Relaxed structures: Mg4AuZn3

Films of Mg4AuZn3 with (10-10) faces were cut to different thicknesses. Each has the bulk's composition, and bare surfaces. Indices refer to the conventional cell of the ordered crystal (R-3m). On the cubic axes of the simpler crystal in which Zn and Au aren't told apart, (10-10) is of the type {211}. The in-plane lattice was held at the bulk's, and all atoms relaxed.

Mg4AuZn3 (R-3m), relaxed in PBEsol:
{"group": "R-3m", "cell": {"a": 4.606, "c": 22.504}, "sites": [["Au", "3a", 0, 0, 0], ["Mg", "6c", 0, 0, 0.1237], ["Mg", "6c", 0, 0, 0.3737], ["Zn", "3b", 0, 0, 0.5], ["Zn", "6c", 0, 0, 0.2474]]}

The (10-10) surface of Mg4AuZn3 (R-3m), 4.0 Å film, relaxed in r2SCAN:
24
Lattice="4.6154 0 0 0 22.5575 0 0 0 15.6592" pbc="T T F"
Mg 2.308 4.752 6.403
Mg 2.308 21.761 6.379
Mg 2.308 15.862 6.506
Zn 2.308 2.047 6.619
Mg 2.308 10.136 6.641
Zn 2.308 18.927 6.573
Au 2.308 7.453 6.713
Zn 2.308 13.055 6.685
Zn 0 20.387 7.068
Mg 0 17.743 7.614
Mg 0 0.817 7.835
Zn 0 3.76 7.83
Mg 0 6.702 7.824
Au 0 15.038 7.83
Mg 0 12.334 8.045
Zn 0 9.69 8.591
Au 2.308 0.066 8.946
Zn 2.308 5.472 9.04
Zn 2.308 17.021 8.974
Mg 2.308 19.941 9.018
Zn 2.308 11.15 9.087
Mg 2.308 14.214 9.153
Mg 2.308 2.767 9.256
Mg 2.308 8.316 9.28

The (10-10) surface of Mg4AuZn3 (R-3m), 4.0 Å film, relaxed in PBEsol:
24
Lattice="4.6055 0 0 0 22.5044 0 0 0 15.6592" pbc="T T F"
Mg 2.303 4.752 6.33
Mg 2.303 21.71 6.33
Mg 2.303 15.845 6.504
Mg 2.303 10.104 6.643
Zn 2.303 18.887 6.565
Zn 2.303 2.059 6.672
Zn 2.303 13.039 6.667
Au 2.303 7.427 6.766
Zn 0 20.347 7.063
Mg 0 17.711 7.647
Mg 0 0.814 7.814
Zn 0 3.751 7.83
Mg 0 6.687 7.846
Au 0 15.003 7.83
Mg 0 12.295 8.012
Zn 0 9.659 8.597
Au 2.303 0.074 8.894
Zn 2.303 5.442 8.987
Zn 2.303 16.966 8.992
Mg 2.303 19.902 9.016
Zn 2.303 11.119 9.094
Mg 2.303 14.161 9.155
Mg 2.303 2.75 9.329
Mg 2.303 8.296 9.329

The (10-10) surface of Mg4AuZn3 (R-3m), 5.3 Å film, relaxed in r2SCAN:
32
Lattice="4.6154 0 0 0 22.5575 0 0 0 16.9888" pbc="T T F"
Mg 2.308 15.843 6.502
Mg 2.308 4.629 6.647
Mg 2.308 10.185 6.55
Mg 2.308 21.547 6.642
Zn 2.308 13.088 6.939
Au 2.308 7.464 7.046
Zn 2.308 1.847 7.069
Zn 2.308 18.752 7.072
Zn 0 8.921 7.419
Au 0 14.588 7.419
Zn 0 3.251 7.535
Mg 0 11.784 7.536
Zn 0 20.144 7.488
Mg 0 6.159 7.591
Mg 0 17.338 7.558
Mg 0 0.461 7.718
Mg 2.308 14.577 9.27
Mg 2.308 8.879 9.398
Mg 2.308 20.258 9.431
Mg 2.308 3.254 9.453
Zn 2.308 11.787 9.454
Zn 2.308 17.451 9.501
Au 2.308 0.45 9.57
Zn 2.308 6.118 9.57
Au 0 7.574 9.943
Zn 0 13.192 9.92
Zn 0 18.844 9.917
Zn 0 1.951 10.05
Mg 0 10.409 10.341
Mg 0 16.049 10.347
Mg 0 4.853 10.438
Mg 0 21.753 10.487

The (10-10) surface of Mg4AuZn3 (R-3m), 5.3 Å film, relaxed in PBEsol:
32
Lattice="4.6055 0 0 0 22.5044 0 0 0 16.9888" pbc="T T F"
Mg 2.303 10.137 6.522
Mg 2.303 15.77 6.53
Mg 2.303 4.622 6.589
Mg 2.303 21.475 6.608
Zn 2.303 1.855 7.049
Zn 2.303 13.035 7.006
Au 2.303 7.435 7.069
Zn 2.303 18.691 7.088
Zn 0 8.869 7.435
Zn 0 3.234 7.494
Au 0 14.522 7.481
Zn 0 20.082 7.478
Mg 0 6.11 7.589
Mg 0 11.716 7.557
Mg 0 17.274 7.564
Mg 0 0.448 7.664
Mg 2.303 14.555 9.325
Mg 2.303 3.287 9.432
Mg 2.303 8.893 9.4
Mg 2.303 20.233 9.425
Au 2.303 0.481 9.507
Zn 2.303 11.768 9.495
Zn 2.303 17.425 9.511
Zn 2.303 6.134 9.554
Au 0 7.568 9.92
Zn 0 13.148 9.94
Zn 0 18.816 9.9
Zn 0 1.968 9.983
Mg 0 10.381 10.4
Mg 0 16.033 10.381
Mg 0 4.866 10.467
Mg 0 21.737 10.459

The (10-10) surface of Mg4AuZn3 (R-3m), 6.6 Å film, relaxed in r2SCAN:
40
Lattice="4.6154 0 0 0 22.5575 0 0 0 18.3184" pbc="T T F"
Zn 2.308 13.04 6.313
Mg 2.308 15.872 6.443
Mg 2.308 21.688 6.359
Mg 2.308 10.275 6.509
Zn 2.308 18.831 6.483
Mg 2.308 4.738 6.581
Zn 2.308 1.934 6.714
Zn 0 20.24 6.768
Au 2.308 7.544 6.98
Zn 0 3.32 7.257
Mg 0 0.582 7.695
Zn 0 9.179 7.696
Mg 0 12.148 7.74
Mg 0 17.725 7.705
Mg 0 6.336 7.76
Au 0 15.008 7.923
Mg 2.308 13.98 8.94
Zn 2.308 16.856 9.021
Mg 2.308 19.781 9.029
Au 2.308 0 9.159
Zn 2.308 11.279 9.159
Mg 2.308 2.777 9.29
Zn 2.308 5.701 9.298
Mg 2.308 8.577 9.378
Au 0 7.55 10.396
Mg 0 4.832 10.614
Mg 0 10.41 10.578
Zn 0 13.378 10.622
Mg 0 16.222 10.558
Mg 0 21.976 10.623
Zn 0 19.238 11.061
Au 2.308 15.014 11.339
Zn 0 2.317 11.551
Zn 2.308 20.623 11.604
Mg 2.308 17.819 11.738
Zn 2.308 3.727 11.835
Mg 2.308 12.282 11.809
Mg 2.308 6.686 11.875
Mg 2.308 0.87 11.96
Zn 2.308 9.517 12.005

The (10-10) surface of Mg4AuZn3 (R-3m), 6.6 Å film, relaxed in PBEsol:
40
Lattice="4.6055 0 0 0 22.5044 0 0 0 18.3184" pbc="T T F"
Mg 2.303 10.317 6.445
Mg 2.303 15.949 6.437
Mg 2.303 21.708 6.405
Mg 2.303 4.82 6.494
Zn 2.303 13.117 6.479
Zn 2.303 18.847 6.506
Zn 2.303 2.039 6.667
Au 2.303 7.582 6.923
Zn 0 20.237 6.897
Zn 0 3.473 7.464
Zn 0 9.166 7.534
Au 0 14.807 7.548
Mg 0 17.64 7.681
Mg 0 0.713 7.766
Mg 0 12.063 7.751
Mg 0 6.415 7.875
Mg 2.303 14.065 8.971
Mg 2.303 19.778 9.028
Zn 2.303 16.986 9.088
Au 2.303 0 9.159
Zn 2.303 5.518 9.23
Zn 2.303 11.252 9.159
Mg 2.303 2.726 9.29
Mg 2.303 8.44 9.347
Mg 0 16.089 10.443
Mg 0 4.864 10.638
Mg 0 10.441 10.567
Mg 0 21.791 10.552
Au 0 7.697 10.771
Zn 0 13.338 10.784
Zn 0 19.031 10.855
Zn 0 2.268 11.421
Au 2.303 14.922 11.395
Zn 2.303 20.465 11.652
Zn 2.303 3.657 11.812
Zn 2.303 9.387 11.839
Mg 2.303 17.684 11.825
Mg 2.303 0.796 11.913
Mg 2.303 6.555 11.881
Mg 2.303 12.188 11.873
